Relaxed structures: In3Ga4AlN8

One point defect at a time was put into In3Ga4AlN8: Ga vacancy (site 2 of 4); In vacancy (site 3 of 3); In interstitial. The perfect cell has 48 atoms. Its lattice was held, and the atoms relaxed.

A neutral Ga vacancy (site 2 of 4) in In3Ga4AlN8 (R3m), 48-atom cell, spin-polarized, relaxed in r2SCAN:
47
Lattice="0 -5.7059 0 4.9415 -2.853 0 -1.6472 0.951 21.758" pbc="T T T"
N 3.295 -5.706 1.945
N 1.648 -2.853 1.945
N 0 0 1.947
In 0.001 -3.803 2.829
In 3.294 -3.805 2.829
In 1.648 -0.951 2.829
N 0.001 -3.804 5.009
N 3.294 -3.805 5.009
N 1.647 -0.951 5.009
Al 1.647 -4.755 5.563
Al 0 -1.902 5.563
Al 3.295 -1.902 5.558
N 1.647 -4.755 7.418
N 0 -1.902 7.418
N 3.294 -1.902 7.409
In 3.294 -5.709 8.293
In 1.65 -2.851 8.293
In -0.003 0.002 8.293
N 3.294 -5.718 10.455
N 1.657 -2.847 10.455
N -0.011 0.006 10.455
Ga -0.008 -3.808 11.078
Ga 3.294 -3.795 11.078
Ga 1.655 -0.955 11.075
N 3.294 -4.091 12.96
N 0.249 -3.66 12.96
N 1.391 -0.803 12.958
Ga 1.647 -4.752 13.696
Ga -0.003 -1.904 13.696
N 1.648 -4.755 15.624
N 0.001 -1.902 15.624
N 3.295 -1.902 15.815
Ga 3.295 -5.687 16.227
Ga 1.631 -2.863 16.227
Ga 0.018 -0.01 16.226
N 3.295 -5.702 18.177
N 1.644 -2.855 18.177
N 0.004 -0.002 18.177
Ga -0.003 -3.807 18.79
Ga 3.295 -3.8 18.79
Ga 1.651 -0.953 18.79
N 0 -3.805 20.704
N 3.295 -3.803 20.704
N 1.648 -0.952 20.704
In 1.648 -4.755 21.571
In 0 -1.902 21.571
In 3.295 -1.902 21.574

A neutral Ga vacancy (site 2 of 4) in In3Ga4AlN8 (R3m), 48-atom cell, spin-polarized, relaxed in PBEsol:
47
Lattice="0 -5.7022 0 4.9383 -2.8511 0 -1.6461 0.9504 21.7309" pbc="T T T"
N 3.292 -5.703 1.942
N 1.646 -2.851 1.942
N 0 0 1.944
In 0 -3.801 2.829
In 3.292 -3.802 2.829
In 1.646 -0.95 2.829
N 0.001 -3.801 4.997
N 3.292 -3.802 4.997
N 1.645 -0.95 4.997
Al 3.292 -1.901 5.548
Al 1.646 -4.752 5.554
Al 0 -1.901 5.554
N 1.646 -4.752 7.411
N 0 -1.901 7.411
N 3.292 -1.901 7.401
In 3.292 -5.706 8.288
In 1.649 -2.849 8.288
In -0.003 0.002 8.288
N 3.292 -5.716 10.44
N 1.658 -2.844 10.44
N -0.012 0.007 10.44
Ga -0.007 -3.806 11.069
Ga 3.292 -3.793 11.069
Ga 1.653 -0.954 11.069
N 3.292 -4.094 12.944
N 0.253 -3.655 12.944
N 1.393 -0.804 12.944
Ga 1.646 -4.752 13.673
Ga 0 -1.901 13.673
N 1.646 -4.752 15.609
N 0 -1.901 15.609
N 3.292 -1.901 15.796
Ga 3.292 -5.694 16.195
Ga 1.639 -2.855 16.195
Ga 0.007 -0.004 16.195
N 3.292 -5.697 18.16
N 1.642 -2.854 18.16
N 0.004 -0.002 18.16
Ga -0.005 -3.804 18.759
Ga 3.292 -3.796 18.759
Ga 1.651 -0.953 18.759
N -0.001 -3.802 20.682
N 3.292 -3.8 20.682
N 1.647 -0.951 20.682
In 1.646 -4.752 21.547
In 0 -1.901 21.547
In 3.292 -1.901 21.552

A neutral In vacancy (site 3 of 3) in In3Ga4AlN8 (R3m), 48-atom cell, spin-polarized, relaxed in r2SCAN:
47
Lattice="0 -5.7059 0 4.9415 -2.853 0 -1.6472 0.951 21.758" pbc="T T T"
N 3.294 -5.706 1.938
N 1.647 -2.853 1.931
N 0 0 1.931
In 0.003 -3.805 2.819
In 3.294 -3.801 2.819
In 1.644 -0.953 2.819
N 0.006 -3.808 4.999
N 3.294 -3.797 4.999
N 1.641 -0.955 4.999
Al 3.294 -7.579 5.557
Al 1.672 -4.769 5.556
Al -0.025 -1.916 5.557
N 1.633 -4.746 7.412
N 0.014 -1.894 7.412
N 3.294 -1.918 7.412
In 1.647 -2.853 8.329
In 0 0 8.329
N 1.647 -2.853 10.488
N 0 0 10.488
N 3.294 -5.706 10.682
Ga 0.023 -3.817 11.09
Ga 3.294 -3.778 11.09
Ga 1.625 -0.964 11.09
N 0.003 -3.806 13.043
N 3.294 -3.801 13.043
N 1.644 -0.953 13.043
Ga 3.294 -7.604 13.659
Ga 1.651 -4.757 13.659
Ga -0.003 -1.904 13.659
N 1.647 -4.755 15.598
N 0 -1.902 15.598
N 3.294 -1.902 15.598
Ga 3.294 -5.706 16.219
Ga 1.647 -2.853 16.218
Ga 0 0 16.218
N 3.295 -5.706 18.156
N 1.647 -2.853 18.156
N 0 0 18.156
Ga 0.001 -3.804 18.775
Ga 3.294 -3.804 18.775
Ga 1.647 -0.951 18.775
N 1.647 -6.656 20.689
N 0.001 -3.804 20.689
N 3.293 -3.804 20.689
In 1.647 -4.755 21.562
In 0 -1.902 21.557
In 3.294 -1.902 21.557

A neutral In vacancy (site 3 of 3) in In3Ga4AlN8 (R3m), 48-atom cell, spin-polarized, relaxed in PBEsol:
47
Lattice="0 -5.7022 0 4.9383 -2.8511 0 -1.6461 0.9504 21.7309" pbc="T T T"
N 3.292 -5.702 1.933
N 1.646 -2.851 1.929
N 0 0 1.929
In 0.002 -3.803 2.822
In 3.292 -3.799 2.822
In 1.644 -0.951 2.822
N 0.005 -3.804 4.987
N 3.292 -3.796 4.987
N 1.641 -0.953 4.987
Al 3.292 -7.579 5.553
Al 1.666 -4.764 5.553
Al -0.021 -1.913 5.553
N 1.627 -4.741 7.407
N 0.02 -1.889 7.408
N 3.292 -1.923 7.408
In 1.646 -2.851 8.326
In 0 0 8.326
N 1.646 -2.851 10.477
N 0 0 10.477
N 3.292 -5.702 10.661
Ga 0.005 -3.805 11.065
Ga 3.292 -3.795 11.065
Ga 1.641 -0.953 11.065
N 0.004 -3.804 13.032
N 3.292 -3.796 13.032
N 1.642 -0.953 13.032
Ga 3.292 -7.598 13.632
Ga 1.651 -4.755 13.632
Ga -0.005 -1.903 13.632
N 1.646 -4.752 15.581
N 0 -1.901 15.581
N 3.292 -1.901 15.581
Ga 3.292 -5.702 16.192
Ga 1.646 -2.851 16.19
Ga 0 0 16.19
N 3.292 -5.702 18.137
N 1.646 -2.851 18.136
N 0 0 18.136
Ga 0.001 -3.802 18.747
Ga 3.292 -3.801 18.747
Ga 1.646 -0.95 18.747
N 0.001 -3.802 20.667
N 3.292 -3.802 20.667
N 1.646 -0.95 20.667
In 1.646 -4.752 21.54
In 0 -1.901 21.538
In 3.292 -1.901 21.538

A neutral In interstitial in In3Ga4AlN8 (R3m), 48-atom cell, relaxed in r2SCAN:
49
Lattice="0 -5.706 0.0001 4.9415 -2.853 0 -1.6473 0.9507 21.758" pbc="T T T"
N 3.355 -5.768 1.79
N 1.686 -2.856 1.82
N 0.119 -5.731 1.854
In 3.358 -3.842 2.545
In 1.743 -6.69 2.74
In 0.062 -3.819 2.685
N 3.315 -4.074 4.689
N 0.268 -3.652 4.919
N 1.441 -6.519 4.994
In 3.479 -2.027 5.24
Al 1.739 -4.637 5.411
Al -0.107 -1.919 5.4
Al 1.635 -0.951 6.866
N 1.93 -4.94 7.287
N 0.005 -1.578 7.289
N 2.966 -2.009 7.428
In 3.626 -5.691 8.482
In -0.192 -5.443 8.498
In 1.468 -3.185 8.497
N 3.295 -5.699 10.61
N 1.704 -2.878 10.626
N 0.003 -0.058 10.615
Ga 0.023 -3.826 11.197
Ga 3.313 -3.829 11.236
Ga 1.67 -0.979 11.169
N 0.025 -3.83 13.113
N 3.322 -3.83 13.145
N 1.675 -0.975 13.1
Ga 1.673 -4.785 13.709
Ga 0.034 -1.926 13.71
Ga 3.318 -1.923 13.71
N 1.678 -4.782 15.626
N 0.037 -1.928 15.627
N 3.328 -1.924 15.628
Ga 3.329 -5.729 16.218
Ga 1.683 -2.88 16.216
Ga 0.035 -0.026 16.219
N 3.334 -5.729 18.136
N 1.688 -2.88 18.133
N 0.043 -0.026 18.138
Ga 0.04 -3.828 18.722
Ga 3.336 -3.825 18.724
Ga 1.692 -0.982 18.724
N 0.046 -3.822 20.619
N 3.34 -3.818 20.62
N 1.704 -0.993 20.622
In 1.693 -4.79 21.432
In -1.584 -4.777 21.479
In 0.041 -1.919 21.455

A neutral In interstitial in In3Ga4AlN8 (R3m), 48-atom cell, relaxed in PBEsol:
49
Lattice="0 -5.7022 0.0001 4.9382 -2.8511 0 -1.6462 0.9501 21.7309" pbc="T T T"
N 3.345 -5.769 1.798
N 0.107 -5.716 1.842
N 1.685 -2.841 1.815
In 3.351 -3.836 2.526
In 1.722 -6.675 2.729
In 0.066 -3.81 2.671
N 3.318 -4.049 4.66
N 0.248 -3.672 4.887
N 1.48 -6.544 4.969
In 3.489 -2.043 5.294
Al 1.743 -4.641 5.382
Al -0.104 -1.926 5.373
Al 1.631 -0.95 6.867
N 1.94 -4.926 7.257
N -0.016 -1.567 7.257
N 2.961 -2.005 7.46
In 3.625 -5.676 8.473
In -0.193 -5.448 8.501
In 1.46 -3.197 8.496
N 3.299 -5.698 10.594
N 1.704 -2.879 10.616
N 0.006 -0.057 10.605
Ga 0.026 -3.823 11.187
Ga 3.312 -3.829 11.223
Ga 1.673 -0.98 11.152
N 0.026 -3.827 13.102
N 3.322 -3.828 13.132
N 1.676 -0.974 13.084
Ga 1.673 -4.783 13.693
Ga 0.036 -1.924 13.693
Ga 3.317 -1.922 13.693
N 1.678 -4.779 15.611
N 0.038 -1.926 15.612
N 3.326 -1.923 15.613
Ga 3.328 -5.725 16.198
Ga 1.682 -2.877 16.196
Ga 0.035 -0.025 16.199
N 3.333 -5.724 18.119
N 1.686 -2.877 18.115
N 0.042 -0.025 18.121
Ga 0.04 -3.824 18.7
Ga 3.332 -3.822 18.701
Ga 1.69 -0.979 18.698
N 0.047 -3.818 20.6
N 3.333 -3.816 20.601
N 1.701 -0.989 20.598
In -1.586 -4.771 21.445
In 1.69 -4.788 21.413
In 0.04 -1.914 21.426
